Relaxed structures: Mg2Cd3Se2Te3

In Mg2Cd3Se2Te3, one Mg atom in 6 was replaced by Be, Na or Bi. All runs used one cell of 30 atoms, in which the atoms and the lattice relaxed.

Mg2Cd3Se2Te3 (I-4m2), relaxed in r2SCAN:
{"group": "I-4m2", "cell": {"a": 4.502, "c": 31.568}, "sites": [["Cd", "2b", 0, 0, 0.5], ["Cd", "4e", 0, 0, 0.0921], ["Mg", "4e", 0, 0, 0.3023], ["Se", "4f", 0, 0.5, 0.0458], ["Te", "2c", 0, 0.5, 0.25], ["Te", "4f", 0, 0.5, 0.646]]}

Mg2Cd3Se2Te3 (I-4m2), relaxed in PBEsol:
{"group": "I-4m2", "cell": {"a": 4.464, "c": 31.414}, "sites": [["Cd", "2b", 0, 0, 0.5], ["Cd", "4e", 0, 0, 0.0917], ["Mg", "4e", 0, 0, 0.3026], ["Se", "4f", 0, 0.5, 0.5457], ["Te", "2d", 0, 0.5, 0.75], ["Te", "4f", 0, 0.5, 0.1452]]}

Be substituting for Mg in Mg2Cd3Se2Te3 (I-4m2), 1 in 6, relaxed in r2SCAN:
30
Lattice="4.4655 4.4638 0 8.9293 -4.4622 0 -2.2327 -2.2319 -15.6462" pbc="T T T"
Se 0.01 -2.242 -14.209
Se 4.465 -2.231 -14.211
Se 8.919 -2.221 -14.209
Cd 2.24 -2.245 -12.728
Cd 6.689 -2.217 -12.728
Cd 2.233 2.232 -12.741
Te 6.729 -4.455 -11.026
Te 2.2 -0.007 -11.026
Te 6.697 0.001 -10.986
Mg 4.425 0.042 -9.38
Mg 8.97 -0.041 -9.38
Mg 0 0 -9.321
Te 4.465 -2.231 -7.792
Te 9.14 -2.232 -7.643
Te 4.255 2.233 -7.643
Mg 6.748 -2.284 -6.189
Mg 2.181 -2.178 -6.189
Be 2.233 2.232 -6.181
Te 11.162 -0.206 -4.744
Te 2.233 0.208 -4.744
Te 6.697 0.001 -4.604
Cd 0 0 -3.024
Cd 4.421 0.041 -2.962
Cd 8.974 -0.039 -2.962
Se 8.923 -2.263 -1.486
Se 4.465 -2.231 -1.53
Se 4.472 2.265 -1.486
Cd 6.682 -2.225 -0.039
Cd 2.233 2.232 -0.022
Cd 6.713 2.226 -0.039

Be substituting for Mg in Mg2Cd3Se2Te3 (I-4m2), 1 in 6, relaxed in PBEsol:
30
Lattice="4.4306 4.4285 0 8.8586 -4.426 0 -2.2153 -2.2142 -15.5365" pbc="T T T"
Se 0.011 -2.224 -14.114
Se 4.429 -2.213 -14.118
Se 8.848 -2.202 -14.114
Cd 2.215 2.214 -12.663
Cd 2.224 -2.227 -12.649
Cd 6.635 -2.199 -12.649
Te 6.682 -4.42 -10.969
Te 2.177 -0.006 -10.969
Te 6.645 0.001 -10.93
Mg 8.902 -0.05 -9.323
Mg 0 0 -9.25
Mg 4.387 0.053 -9.323
Te 4.429 -2.213 -7.744
Te 9.085 -2.213 -7.57
Te 4.204 2.215 -7.57
Mg 6.695 -2.27 -6.14
Mg 2.164 -2.156 -6.14
Be 2.215 2.214 -6.117
Te 11.073 -0.213 -4.696
Te 2.216 0.216 -4.696
Te 6.645 0.001 -4.557
Cd 0 0 -2.998
Cd 4.386 0.042 -2.935
Cd 8.903 -0.04 -2.935
Se 4.429 -2.213 -1.521
Se 8.853 -2.246 -1.474
Se 4.437 2.248 -1.474
Cd 6.628 -2.207 -0.042
Cd 2.215 2.214 -0.023
Cd 6.661 2.209 -0.042

Be substituting for Mg in Mg2Cd3Se2Te3 (I-4m2), 1 in 6, relaxed in HSE06:
30
Lattice="4.4629 4.4614 0 8.9242 -4.4599 0 -2.2314 -2.2307 -15.6803" pbc="T T T"
Se 0.009 -2.24 -14.233
Se 4.462 -2.23 -14.236
Se 8.915 -2.22 -14.233
Cd 2.231 2.231 -12.755
Cd 2.239 -2.243 -12.744
Cd 6.685 -2.217 -12.744
Te 6.726 -4.452 -11.038
Te 2.198 -0.007 -11.038
Te 6.694 0.001 -11
Mg 4.422 0.044 -9.393
Mg 8.965 -0.042 -9.393
Mg 0 0 -9.331
Te 4.462 -2.23 -7.808
Te 9.144 -2.231 -7.653
Te 4.243 2.233 -7.653
Mg 6.748 -2.288 -6.211
Mg 2.177 -2.172 -6.211
Be 2.231 2.231 -6.197
Te 11.155 -0.212 -4.766
Te 2.232 0.214 -4.766
Te 6.694 0.001 -4.632
Cd 0 0 -3.042
Cd 4.422 0.04 -2.984
Cd 8.965 -0.038 -2.984
Se 8.918 -2.26 -1.498
Se 4.462 -2.23 -1.54
Se 4.469 2.262 -1.498
Cd 6.68 -2.224 -0.04
Cd 2.231 2.231 -0.023
Cd 6.707 2.226 -0.04

Na substituting for Mg in Mg2Cd3Se2Te3 (I-4m2), 1 in 6, spin-polarized, relaxed in r2SCAN:
30
Lattice="4.4837 4.5015 0 8.9544 -4.4886 0 -2.2418 -2.2508 -16.0723" pbc="T T T"
Cd 0 0 -16.061
Cd 4.487 -4.495 -16.044
Cd 4.467 0.006 -16.044
Se -0.009 -2.241 -14.599
Se 4.477 -2.244 -14.594
Se 8.963 -2.247 -14.599
Cd 6.724 -2.256 -13.127
Cd 2.231 -2.233 -13.127
Cd 2.242 2.251 -13.122
Te 6.686 -4.498 -11.417
Te 2.268 0.01 -11.417
Te 6.719 0.006 -11.45
Mg 0 0 -9.788
Mg 4.513 -0.012 -9.742
Mg 8.925 0.025 -9.742
Te 8.798 -2.243 -8.184
Te 4.641 2.256 -8.184
Te 4.477 -2.244 -8.036
Na 2.242 2.251 -6.41
Mg 2.229 -2.245 -6.339
Mg 6.725 -2.243 -6.339
Te 6.719 0.006 -4.661
Te 2.233 -0.099 -4.577
Te 11.205 0.112 -4.577
Cd 0 0 -2.887
Cd 4.477 -0.024 -2.915
Cd 8.961 0.037 -2.915
Se 4.477 -2.244 -1.409
Se 8.959 -2.217 -1.443
Se 4.479 2.23 -1.443

Na substituting for Mg in Mg2Cd3Se2Te3 (I-4m2), 1 in 6, spin-polarized, relaxed in PBEsol:
30
Lattice="4.441 4.4535 0 8.8677 -4.4394 0 -2.2205 -2.2267 -16.0393" pbc="T T T"
Cd 4.443 -4.446 -16.01
Cd 0 0 -16.031
Cd 4.424 0.006 -16.01
Se -0.008 -2.216 -14.574
Se 4.434 -2.22 -14.566
Se 8.876 -2.224 -14.574
Cd 2.208 -2.208 -13.112
Cd 6.66 -2.232 -13.112
Cd 2.22 2.227 -13.107
Te 6.654 0.007 -11.451
Te 6.613 -4.45 -11.417
Te 2.255 0.01 -11.417
Mg 0 0 -9.793
Mg 4.476 -0.021 -9.728
Mg 8.833 0.035 -9.728
Te 8.694 -2.221 -8.175
Te 4.614 2.235 -8.175
Te 4.434 -2.22 -8.001
Na 2.22 2.227 -6.427
Mg 2.204 -2.213 -6.299
Mg 6.664 -2.227 -6.299
Te 6.654 0.007 -4.617
Te 2.211 -0.071 -4.545
Te 11.098 0.085 -4.545
Cd 0 0 -2.871
Cd 4.432 -0.024 -2.896
Cd 8.877 0.038 -2.896
Se 4.434 -2.22 -1.4
Se 8.871 -2.193 -1.435
Se 4.438 2.207 -1.435

Na substituting for Mg in Mg2Cd3Se2Te3 (I-4m2), 1 in 6, spin-polarized, relaxed in HSE06:
30
Lattice="4.4392 4.5204 0 8.8727 -4.5146 0 -2.2196 -2.2602 -16.1824" pbc="T T T"
Cd 0 0 -16.155
Cd 4.449 -4.517 -16.139
Cd 4.424 0.002 -16.139
Se -0.007 -2.252 -14.701
Se 4.436 -2.257 -14.693
Se 8.88 -2.262 -14.701
Cd 6.663 -2.27 -13.194
Cd 2.21 -2.245 -13.194
Cd 2.22 2.26 -13.189
Te 6.623 -4.524 -11.496
Te 2.25 0.009 -11.496
Te 6.656 0.003 -11.531
Mg 0 0 -9.854
Mg 4.474 -0.019 -9.803
Mg 8.838 0.025 -9.803
Te 8.69 -2.258 -8.264
Te 4.621 2.263 -8.264
Te 4.436 -2.257 -8.096
Na 2.22 2.26 -6.471
Mg 2.207 -2.261 -6.357
Mg 6.666 -2.254 -6.357
Te 6.656 0.003 -4.706
Te 2.209 -0.086 -4.645
Te 11.102 0.092 -4.645
Cd 0 0 -2.903
Cd 4.422 -0.028 -2.923
Cd 8.89 0.034 -2.923
Se 8.877 -2.234 -1.467
Se 4.434 2.24 -1.467
Se 4.436 -2.257 -1.431

Bi substituting for Mg in Mg2Cd3Se2Te3 (I-4m2), 1 in 6, spin-polarized, relaxed in r2SCAN:
30
Lattice="4.5334 4.4957 0 9.0382 -4.4669 0 -2.2667 -2.2479 -16.1065" pbc="T T T"
Cd 4.504 -4.48 -16.061
Cd 0 0 -16.095
Cd 4.534 0.013 -16.061
Se -0.006 -2.228 -14.611
Se 4.519 -2.233 -14.599
Se 9.044 -2.239 -14.611
Cd 2.249 -2.217 -13.164
Cd 6.789 -2.25 -13.164
Cd 2.267 2.248 -13.181
Te 6.786 0.014 -11.48
Te 6.713 -4.494 -11.436
Te 2.325 0.027 -11.436
Mg 0 0 -9.931
Mg 4.583 -0.08 -9.78
Mg 8.989 0.108 -9.78
Te 8.676 -2.24 -8.303
Te 4.896 2.269 -8.303
Te 4.519 -2.233 -7.984
Bi 2.267 2.248 -6.855
Mg 6.727 -2.287 -6.236
Mg 2.311 -2.18 -6.236
Te 6.786 0.014 -4.649
Te 2.246 0.004 -4.516
Te 11.326 0.025 -4.516
Cd 4.544 -0.002 -2.892
Cd 9.028 0.031 -2.892
Cd 0 0 -2.813
Se 4.519 -2.233 -1.398
Se 9.029 -2.197 -1.387
Se 4.542 2.226 -1.387

Bi substituting for Mg in Mg2Cd3Se2Te3 (I-4m2), 1 in 6, spin-polarized, relaxed in PBEsol:
30
Lattice="4.481 4.4432 0 8.9641 -4.4452 0 -2.2405 -2.2216 -16.0243" pbc="T T T"
Cd 4.469 -4.448 -15.981
Cd 0 0 -16.019
Cd 4.496 0.003 -15.981
Se 0.003 -2.206 -14.545
Se 4.482 -2.223 -14.531
Se 8.961 -2.239 -14.545
Cd 2.235 -2.203 -13.101
Cd 6.73 -2.242 -13.101
Cd 2.241 2.222 -13.129
Te 6.665 -4.469 -11.394
Te 2.3 0.024 -11.394
Te 6.723 -0.001 -11.427
Mg 0 0 -9.872
Mg 4.529 -0.09 -9.733
Mg 8.916 0.088 -9.733
Te 8.589 -2.237 -8.237
Te 4.856 2.235 -8.237
Te 4.482 -2.223 -7.938
Bi 2.241 2.222 -6.78
Mg 6.662 -2.279 -6.192
Mg 2.302 -2.166 -6.192
Te 6.723 -0.001 -4.596
Te 2.234 0.035 -4.507
Te 11.211 -0.037 -4.507
Cd 4.502 -0.002 -2.863
Cd 8.943 0 -2.863
Cd 0 0 -2.814
Se 4.482 -2.223 -1.406
Se 8.946 -2.21 -1.392
Se 4.499 2.208 -1.392

Bi substituting for Mg in Mg2Cd3Se2Te3 (I-4m2), 1 in 6, spin-polarized, relaxed in HSE06:
30
Lattice="4.5241 4.4952 0 9.0244 -4.4712 0 -2.262 -2.2476 -16.1657" pbc="T T T"
Cd 4.501 -4.482 -16.122
Cd 0 0 -16.149
Cd 4.523 0.011 -16.122
Se -0.006 -2.231 -14.658
Se 9.03 -2.24 -14.658
Se 4.512 -2.236 -14.648
Cd 2.246 -2.223 -13.199
Cd 6.778 -2.248 -13.199
Cd 2.262 2.248 -13.213
Te 6.706 -4.494 -11.471
Te 2.319 0.023 -11.471
Te 6.774 0.012 -11.507
Mg 0 0 -9.959
Mg 4.571 -0.081 -9.811
Mg 8.978 0.105 -9.811
Te 8.678 -2.242 -8.331
Te 4.87 2.266 -8.331
Te 4.512 -2.236 -8.017
Bi 2.262 2.248 -6.871
Mg 6.718 -2.286 -6.266
Mg 2.306 -2.185 -6.266
Te 6.774 0.012 -4.677
Te 2.243 -0.002 -4.546
Te 11.305 0.027 -4.546
Cd 4.534 -0.005 -2.913
Cd 9.015 0.029 -2.913
Cd 0 0 -2.841
Se 4.512 -2.236 -1.41
Se 9.018 -2.202 -1.404
Se 4.531 2.226 -1.404
